Relaxed structures: Ge3N4

Films of Ge3N4 with (0001) faces were cut to different thicknesses. Each has the bulk's composition, and bare surfaces. The in-plane lattice was held at the bulk's, and all atoms relaxed.

The (0001) surface of Ge3N4 (P63/m), 4.7 Å film, relaxed in PBE (VASP):
21
Lattice="8.1222 0 0 -4.0611 7.034 0 0 0 16.1236" pbc="T T F"
N 0 4.689 6.151
N 2.593 0.407 6.411
N 6.473 2.042 6.411
N 3.117 4.584 6.411
Ge -0.127 2.862 6.626
Ge 1.646 5.493 6.626
Ge -1.519 5.713 6.626
Ge 2.506 1.309 8.062
Ge 5.736 1.516 8.062
N 4.061 2.345 8.062
N 1.046 2.559 8.062
Ge 3.942 4.21 8.062
N -2.368 4.848 8.062
N 1.322 6.66 8.062
Ge -0.127 2.862 9.497
Ge 1.646 5.493 9.497
Ge -1.519 5.713 9.497
N 2.593 0.407 9.712
N 6.473 2.042 9.712
N 3.117 4.584 9.712
N 0 4.689 9.973

The (0001) surface of Ge3N4 (P63/m), 6.2 Å film, relaxed in PBE (VASP):
28
Lattice="8.1222 0 0 -4.0611 7.034 0 0 0 17.6855" pbc="T T F"
N 0 4.689 6.199
N 2.729 0.318 6.4
N 6.482 2.205 6.4
N 2.972 4.512 6.4
Ge -0.077 2.9 6.733
Ge 1.588 5.518 6.733
Ge -1.511 5.651 6.733
Ge 2.539 1.283 7.936
Ge 5.742 1.557 7.936
Ge 3.902 4.194 7.936
N 4.061 2.345 8.121
N 1.028 2.379 8.094
N -2.515 4.954 8.094
N 1.487 6.735 8.094
N 2.575 0.299 9.592
N 6.576 2.08 9.592
N 0 4.689 9.564
N 3.033 4.655 9.592
Ge 0.159 2.84 9.75
Ge -1.681 5.477 9.75
Ge 1.522 5.751 9.75
Ge 5.573 1.383 10.952
Ge 2.473 1.516 10.952
Ge 4.138 4.134 10.952
N 1.089 2.523 11.285
N -2.421 4.829 11.285
N 1.332 6.716 11.285
N 4.061 2.345 11.486

The (0001) surface of Ge3N4 (P63/m), 7.8 Å film, relaxed in PBE (VASP):
35
Lattice="8.1222 0 0 -4.0611 7.034 0 0 0 19.2473" pbc="T T F"
N 0 4.689 6.175
N 2.684 0.31 6.418
N 6.512 2.169 6.418
N 2.988 4.555 6.418
Ge -0.051 2.888 6.686
Ge 1.585 5.545 6.686
Ge -1.534 5.634 6.686
Ge 2.564 1.256 7.991
Ge 5.752 1.593 7.991
N 4.061 2.345 8.047
Ge 3.867 4.185 7.991
N 1.1 2.442 8.055
N -2.496 4.861 8.055
N 1.397 6.766 8.055
N 2.453 0.299 9.624
N 6.636 1.975 9.624
Ge 0.163 2.821 9.624
N 0 4.689 9.624
N 3.094 4.76 9.624
Ge -1.7 5.483 9.624
Ge 1.537 5.765 9.624
N 4.061 2.345 11.2
N 1.1 2.442 11.192
N -2.496 4.861 11.192
N 1.397 6.766 11.192
Ge 2.564 1.256 11.256
Ge 5.752 1.593 11.256
Ge 3.867 4.185 11.256
Ge -0.051 2.888 12.562
Ge 1.585 5.545 12.562
Ge -1.534 5.634 12.562
N 2.684 0.31 12.829
N 6.512 2.169 12.829
N 2.988 4.555 12.829
N 0 4.689 13.072
